Relaxed structures: CaF2

In CaF2, every Ca atom was replaced by Sr or Ba. Each began in the structure of CaF2, and the atoms and the lattice relaxed within its symmetry.

CaF2 (Fm-3m), relaxed in PBE+D3(BJ)+SOC (SIESTA):
{"group": "Fm-3m", "cell": {"a": 5.464}, "sites": [["Ca", "4a", 0, 0, 0], ["F", "8c", 0.25, 0.25, 0.25]]}

BaF2 (Fm-3m), relaxed in r2SCAN (GPAW):
{"group": "Fm-3m", "cell": {"a": 6.231}, "sites": [["Ba", "4a", 0, 0, 0], ["F", "8c", 0.25, 0.25, 0.25]]}

BaF2 (Fm-3m), relaxed in PBE+D3(BJ)+SOC (SIESTA):
{"group": "Fm-3m", "cell": {"a": 6.167}, "sites": [["Ba", "4a", 0, 0, 0], ["F", "8c", 0.25, 0.25, 0.25]]}
